Relaxed structures: In3GaNAs3

In In3GaNAs3, one Ga atom in 4 was replaced by Si or Pb. All runs used one cell of 32 atoms, in which the atoms and the lattice relaxed.

In3GaNAs3 (P1), relaxed in HSE12:
32
Lattice="-6.6816 -6.0526 -0.0099 -5.4772 2.0178 -6.8884 7.8868 -2.0183 -6.8689" pbc="T T T"
As 2.28 0 -13.646
In -3.301 -4.035 -12.503
N -1.157 -4.036 -12.164
In -0.709 -2.018 -11.066
As -4.871 -4.035 -10.452
As 1.81 -2.018 -10.443
In -4.357 -6.053 -8.985
In 2.325 -4.036 -8.975
In -4.357 -2.018 -8.985
As -1.791 -6.053 -8.476
As -8.473 -4.035 -8.486
As -1.791 -2.018 -8.476
Ga -1.4 -4.035 -7.017
Ga -8.082 -2.017 -7.026
Ga 5.282 -2.018 -7.007
Ga -1.4 0 -7.017
As 1.075 -4.035 -6.768
As -5.607 -2.017 -6.777
As 1.075 0 -6.768
In -4.506 -4.035 -5.624
In 2.176 -2.018 -5.614
In -4.506 0 -5.624
N -2.362 -4.035 -5.285
N 4.32 -2.018 -5.275
N -2.362 0 -5.285
In -1.914 -6.053 -4.187
In -8.596 -4.035 -4.197
In -1.914 -2.018 -4.187
As -6.076 -4.035 -3.574
As 0.606 -2.018 -3.564
In -5.562 -6.053 -2.106
As -2.996 -2.018 -1.597

In3GaNAs3 (P1), relaxed in HSE06:
32
Lattice="-6.6968 -6.0694 -0.009 -5.4888 2.0235 -6.9067 7.9061 -2.0241 -6.8892" pbc="T T T"
As 2.285 0 -13.684
In -3.307 -4.047 -12.538
N -1.158 -4.047 -12.198
In -0.708 -2.024 -11.098
As -4.879 -4.047 -10.48
As 1.818 -2.024 -10.471
In -4.365 -6.07 -9.008
In 2.332 -4.047 -8.999
In -4.366 -2.023 -9.008
As -1.793 -6.07 -8.498
As -8.49 -4.046 -8.507
As -1.793 -2.024 -8.498
Ga -1.404 -4.047 -7.036
Ga -8.101 -2.023 -7.045
Ga 5.293 -2.024 -7.027
Ga -1.404 0 -7.036
As 1.077 -4.047 -6.787
As -5.621 -2.023 -6.795
As 1.077 0 -6.787
In -4.516 -4.046 -5.64
In 2.181 -2.023 -5.631
In -4.516 0 -5.64
N -2.367 -4.047 -5.3
N 4.33 -2.024 -5.291
N -2.367 0 -5.3
In -1.917 -6.07 -4.2
In -8.614 -4.046 -4.209
In -1.917 -2.023 -4.2
As -6.087 -4.046 -3.582
As 0.61 -2.023 -3.573
In -5.574 -6.07 -2.11
As -3.002 -2.023 -1.6

Si substituting for Ga in In3GaNAs3 (P1), 1 in 4, relaxed in r2SCAN:
32
Lattice="-6.6541 -6.0934 -0.0215 -5.4653 2.03 -6.9577 7.8433 -2.0326 -6.9178" pbc="T T T"
As 2.26 -0.003 -13.75
In -3.29 -4.056 -12.64
N -1.089 -4.078 -12.458
In -0.729 -1.949 -11.179
As -4.837 -4.07 -10.551
As 1.795 -2.057 -10.486
In -4.34 -6.097 -9.069
In -4.386 -2.029 -9.083
In 2.308 -4.088 -9.011
As -1.772 -6.115 -8.556
As -8.405 -3.991 -8.509
As -1.815 -2.012 -8.547
Ga -1.411 -4.059 -7.111
Si -8.073 -2.039 -7.072
Ga -1.407 0 -7.069
Ga 5.263 -2.038 -7.044
As -5.677 -2.039 -6.858
As 1.052 -4.049 -6.8
As 1.055 -0.008 -6.83
In -4.534 -4.072 -5.676
In -4.541 -0.014 -5.663
In 2.149 -2.018 -5.636
N -2.373 -4.048 -5.375
N 4.305 -1.998 -5.315
N -2.383 -0.046 -5.349
In -1.907 -6.049 -4.284
In -8.585 -4.153 -4.282
In -1.926 -2.066 -4.271
As -6.063 -4.055 -3.596
As 0.598 -2.004 -3.562
In -5.521 -6.068 -2.115
As -2.951 -2.107 -1.539

Si substituting for Ga in In3GaNAs3 (P1), 1 in 4, relaxed in PBEsol:
32
Lattice="-6.6352 -6.0707 -0.0179 -5.446 2.0223 -6.9263 7.8234 -2.0237 -6.8922" pbc="T T T"
As 2.253 0 -13.687
In -3.266 -4.039 -12.588
N -1.078 -4.061 -12.392
In -0.723 -1.951 -11.14
As -4.817 -4.056 -10.511
As 1.794 -2.05 -10.442
In -4.325 -6.073 -9.024
In 2.306 -4.072 -8.965
In -4.373 -2.021 -9.041
As -1.757 -6.092 -8.528
As -8.369 -3.978 -8.48
As -1.801 -2.005 -8.522
Ga -1.414 -4.044 -7.083
Si -8.046 -2.031 -7.044
Ga 5.243 -2.029 -7.018
Ga -1.409 -0.002 -7.041
As 1.043 -4.032 -6.762
As -5.658 -2.032 -6.821
As 1.048 -0.008 -6.797
In -4.514 -4.059 -5.648
In 2.152 -2.01 -5.613
In -4.521 -0.013 -5.635
N -2.363 -4.033 -5.344
N 4.297 -1.99 -5.286
N -2.374 -0.046 -5.319
In -1.9 -6.026 -4.267
In -8.561 -4.128 -4.27
In -1.92 -2.056 -4.254
As -6.046 -4.038 -3.58
As 0.598 -1.993 -3.55
In -5.504 -6.043 -2.098
As -2.933 -2.097 -1.54

Si substituting for Ga in In3GaNAs3 (P1), 1 in 4, relaxed in HSE12:
32
Lattice="-6.6385 -6.0745 -0.0223 -5.4533 2.0235 -6.9311 7.8251 -2.0276 -6.891" pbc="T T T"
As 2.259 -0.004 -13.697
In -3.276 -4.046 -12.593
N -1.091 -4.071 -12.405
In -0.726 -1.935 -11.134
As -4.828 -4.058 -10.517
As 1.789 -2.052 -10.449
In -4.379 -2.023 -9.052
In -4.329 -6.078 -9.04
In 2.303 -4.077 -8.98
As -1.77 -6.098 -8.532
As -8.387 -3.976 -8.479
As -1.816 -2.005 -8.521
Ga -1.409 -4.048 -7.081
Si -8.057 -2.034 -7.041
Ga 5.248 -2.034 -7.012
Ga -1.407 -0.001 -7.037
As 1.057 -4.038 -6.774
As -5.663 -2.033 -6.833
As 1.059 -0.008 -6.804
In -4.521 -4.059 -5.654
In 2.147 -2.013 -5.612
In -4.528 -0.015 -5.641
N -2.373 -4.036 -5.349
N 4.29 -1.991 -5.287
N -2.383 -0.047 -5.321
In -1.901 -6.028 -4.27
In -8.562 -4.145 -4.267
In -1.922 -2.061 -4.256
As -6.051 -4.044 -3.586
As 0.594 -1.997 -3.551
In -5.506 -6.05 -2.11
As -2.946 -2.105 -1.534

Si substituting for Ga in In3GaNAs3 (P1), 1 in 4, relaxed in HSE06:
32
Lattice="-6.6539 -6.0905 -0.0222 -5.4659 2.029 -6.9502 7.843 -2.0325 -6.9097" pbc="T T T"
As 2.263 -0.004 -13.734
In -3.284 -4.055 -12.63
N -1.093 -4.08 -12.44
In -0.726 -1.94 -11.165
As -4.837 -4.068 -10.546
As 1.795 -2.057 -10.476
In -4.339 -6.094 -9.064
In -4.391 -2.029 -9.076
In 2.309 -4.088 -9.003
As -1.773 -6.114 -8.554
As -8.405 -3.985 -8.501
As -1.82 -2.01 -8.544
Ga -1.415 -4.058 -7.101
Si -8.077 -2.039 -7.06
Ga -1.412 0 -7.056
Ga 5.258 -2.039 -7.031
As -5.678 -2.039 -6.851
As 1.057 -4.048 -6.792
As 1.06 -0.008 -6.823
In -4.532 -4.07 -5.671
In -4.539 -0.015 -5.657
In 2.152 -2.018 -5.629
N -2.378 -4.046 -5.365
N 4.3 -1.996 -5.302
N -2.389 -0.048 -5.336
In -1.904 -6.043 -4.282
In -8.581 -4.157 -4.278
In -1.925 -2.067 -4.268
As -6.063 -4.054 -3.595
As 0.597 -2.002 -3.56
In -5.519 -6.065 -2.114
As -2.951 -2.111 -1.537

Pb substituting for Ga in In3GaNAs3 (P1), 1 in 4, relaxed in r2SCAN:
32
Lattice="-6.7299 -6.1327 0.0025 -5.5023 2.0428 -6.987 7.9547 -2.0427 -6.9923" pbc="T T T"
As 2.318 0.011 -13.865
In -3.371 -4.089 -12.613
N -1.233 -4.084 -12.167
In -0.742 -2.025 -11.197
As -4.93 -4.102 -10.552
As 1.821 -2.029 -10.613
In -4.3 -2.037 -9.168
In -4.369 -6.149 -9.104
In 2.311 -4.072 -9.134
As -8.566 -4.284 -8.743
As -1.791 -6.125 -8.564
As -1.744 -2.053 -8.56
Pb -8.08 -2.046 -7.214
Ga -1.386 -4.103 -7.121
Ga 5.332 -2.007 -7.112
Ga -1.393 -0.026 -7.099
As 1.107 -4.099 -6.873
As -5.388 -2.037 -6.854
As 1.092 -0.004 -6.881
In -4.503 -4.155 -5.667
In 2.185 -2.047 -5.71
In -4.504 0.072 -5.65
N -2.342 -4.119 -5.381
N 4.353 -2.059 -5.396
N -2.341 0.041 -5.367
In -1.929 -6.166 -4.329
In -1.924 -2.039 -4.345
In -8.68 -4.083 -4.183
As -6.11 -4.079 -3.616
As 0.603 -2.053 -3.634
In -5.668 -6.139 -2.147
As -3.039 -1.851 -1.763

Pb substituting for Ga in In3GaNAs3 (P1), 1 in 4, relaxed in PBEsol:
32
Lattice="-6.7088 -6.1085 0.0027 -5.4839 2.0338 -6.9599 7.9305 -2.035 -6.9674" pbc="T T T"
As 2.306 0.012 -13.807
In -3.347 -4.072 -12.569
N -1.218 -4.068 -12.131
In -0.74 -2.018 -11.165
As 1.816 -2.024 -10.576
As -4.908 -4.088 -10.515
In -4.352 -6.128 -9.067
In 2.301 -4.058 -9.092
In -4.285 -2.029 -9.131
As -8.54 -4.275 -8.714
As -1.778 -6.103 -8.541
As -1.73 -2.045 -8.535
Pb -8.053 -2.041 -7.197
Ga -1.389 -4.088 -7.094
Ga 5.31 -1.999 -7.081
Ga -1.396 -0.028 -7.068
As 1.082 -0.006 -6.854
As 1.096 -4.082 -6.839
As -5.372 -2.029 -6.822
In 2.184 -2.038 -5.688
In -4.483 -4.144 -5.647
In -4.484 0.075 -5.624
N -2.333 -4.104 -5.352
N 4.34 -2.051 -5.365
N -2.332 0.039 -5.335
In -1.922 -6.141 -4.314
In -1.92 -2.035 -4.33
In -8.653 -4.068 -4.175
As -6.09 -4.06 -3.607
As 0.602 -2.042 -3.624
In -5.656 -6.111 -2.136
As -3.029 -1.838 -1.759

Pb substituting for Ga in In3GaNAs3 (P1), 1 in 4, relaxed in HSE12:
32
Lattice="-6.7107 -6.1116 0.0005 -5.4894 2.0367 -6.9641 7.9307 -2.0364 -6.9651" pbc="T T T"
As 2.314 0.01 -13.812
In -3.354 -4.073 -12.572
N -1.219 -4.07 -12.156
In -0.74 -2.016 -11.166
As 1.812 -2.023 -10.573
As -4.916 -4.086 -10.522
In -4.358 -6.125 -9.075
In 2.3 -4.06 -9.099
In -4.292 -2.03 -9.138
As -8.543 -4.252 -8.705
As -1.788 -6.106 -8.543
As -1.745 -2.044 -8.54
Pb -8.057 -2.039 -7.195
Ga -1.388 -4.087 -7.093
Ga 5.314 -2 -7.076
Ga -1.393 -0.027 -7.067
As 1.094 -0.004 -6.854
As 1.107 -4.084 -6.843
As -5.39 -2.032 -6.835
In 2.182 -2.039 -5.682
In -4.494 -4.138 -5.644
In -4.495 0.066 -5.629
N -2.346 -4.102 -5.357
N 4.336 -2.047 -5.365
N -2.346 0.033 -5.343
In -1.922 -6.138 -4.314
In -1.92 -2.036 -4.328
In -8.659 -4.072 -4.182
As -6.1 -4.064 -3.605
As 0.599 -2.043 -3.619
In -5.651 -6.115 -2.141
As -3.032 -1.862 -1.746

Pb substituting for Ga in In3GaNAs3 (P1), 1 in 4, relaxed in HSE06:
32
Lattice="-6.7272 -6.1283 0.0006 -5.5026 2.042 -6.983 7.95 -2.0416 -6.9842" pbc="T T T"
As 2.319 0.011 -13.85
In -3.362 -4.084 -12.608
N -1.224 -4.081 -12.186
In -0.741 -2.023 -11.196
As 1.818 -2.029 -10.602
As -4.927 -4.098 -10.55
In -4.302 -2.035 -9.163
In -4.369 -6.143 -9.099
In 2.305 -4.071 -9.123
As -8.565 -4.268 -8.73
As -1.792 -6.122 -8.566
As -1.748 -2.05 -8.562
Pb -8.077 -2.045 -7.216
Ga -1.393 -4.099 -7.112
Ga 5.325 -2.005 -7.096
Ga -1.398 -0.027 -7.086
As 1.108 -4.095 -6.862
As -5.4 -2.037 -6.852
As 1.095 -0.004 -6.873
In -4.504 -4.15 -5.661
In 2.187 -2.045 -5.7
In -4.505 0.067 -5.646
N -2.351 -4.114 -5.371
N 4.347 -2.053 -5.38
N -2.351 0.034 -5.357
In -1.926 -6.156 -4.326
In -1.924 -2.04 -4.34
In -8.678 -4.081 -4.193
As -6.113 -4.075 -3.615
As 0.602 -2.049 -3.629
In -5.666 -6.132 -2.146
As -3.04 -1.864 -1.752
